Relaxed structures: MgW

One point defect at a time was put into strained MgW: Mg vacancy; W vacancy. The perfect cell has 36 atoms. Its lattice was held, and the atoms relaxed.

MgW (Cmmm), under -1.5% of biaxial strain in the (001) plane, relaxed in PBEsol (VASP):
{"group": "Cmmm", "cell": {"a": 3.294, "b": 4.169, "c": 4.729}, "sites": [["Mg", "2d", 0, 0, 0.5], ["W", "2b", 0, 0.5, 0]]}

A neutral Mg vacancy in MgW (Cmmm), under -1.5% of biaxial strain in the (001) plane, 36-atom cell, relaxed in PBEsol (VASP):
{"group": "Immm", "cell": {"a": 9.458, "b": 9.881, "c": 12.508}, "sites": [["Mg", "2a", 0, 0, 0], ["Mg", "4g", 0, 0.3333, 0], ["Mg", "4h", 0, 0.159, 0.5], ["Mg", "4i", 0, 0, 0.331], ["Mg", "4j", 0, 0.5, 0.1727], ["Mg", "8l", 0, 0.1791, 0.1753], ["Mg", "8l", 0, 0.3565, 0.3606], ["W", "4f", 0.2485, 0.5, 0], ["W", "8m", 0.2415, 0, 0.1705], ["W", "8n", 0.2493, 0.1609, 0], ["W", "16o", 0.2465, 0.1694, 0.335]]}

A neutral W vacancy in MgW (Cmmm), under -1.5% of biaxial strain in the (001) plane, 36-atom cell, relaxed in PBEsol (VASP):
{"group": "Immm", "cell": {"a": 9.458, "b": 9.881, "c": 12.508}, "sites": [["Mg", "4e", 0.2463, 0.5, 0.5], ["Mg", "8m", 0.2404, 0, 0.3215], ["Mg", "8n", 0.2341, 0.3497, 0], ["Mg", "16o", 0.2474, 0.1744, 0.1609], ["W", "2c", 0, 0, 0.5], ["W", "4g", 0, 0.1675, 0], ["W", "4h", 0, 0.3257, 0.5], ["W", "4i", 0, 0, 0.1651], ["W", "4j", 0, 0.5, 0.3382], ["W", "8l", 0, 0.171, 0.3271], ["W", "8l", 0, 0.3437, 0.1673]]}
